Relaxed structures: SmZn2Al2

One point defect at a time was put into SmZn2Al2: Al vacancy; Al-on-Zn antisite; Al-on-Sm antisite. The perfect cell has 25 atoms. Its lattice was held, and the atoms relaxed.

SmZn2Al2 (I4/mmm), spin-polarized, not the ground state, relaxed in r2SCAN:
{"group": "I4/mmm", "cell": {"a": 4.188, "c": 11.009}, "sites": [["Al", "4d", 0, 0.5, 0.25], ["Sm", "2a", 0, 0, 0], ["Zn", "4e", 0, 0, 0.3884]]}

A neutral Al-on-Sm antisite in SmZn2Al2 (I4/mmm), 25-atom cell, spin-polarized, not the ground state, relaxed in PBEsol:
{"group": "I4/m", "cell": {"a": 9.275, "c": 10.926}, "sites": [["Al", "2a", 0, 0, 0], ["Al", "4d", 0, 0.5, 0.25], ["Al", "16i", 0.1028, 0.7996, 0.2561], ["Sm", "8h", 0.1005, 0.3015, 0.5], ["Zn", "4e", 0, 0, 0.3911], ["Zn", "16i", 0.094, 0.2924, 0.1105]]}

A neutral Al-on-Sm antisite in SmZn2Al2 (I4/mmm), 25-atom cell, spin-polarized, not the ground state, relaxed in r2SCAN:
{"group": "I4/m", "cell": {"a": 9.364, "c": 11.009}, "sites": [["Al", "2a", 0, 0, 0], ["Al", "4d", 0, 0.5, 0.25], ["Al", "16i", 0.1025, 0.8002, 0.2552], ["Sm", "8h", 0.1006, 0.3013, 0.5], ["Zn", "4e", 0, 0, 0.3905], ["Zn", "16i", 0.0944, 0.2927, 0.1113]]}
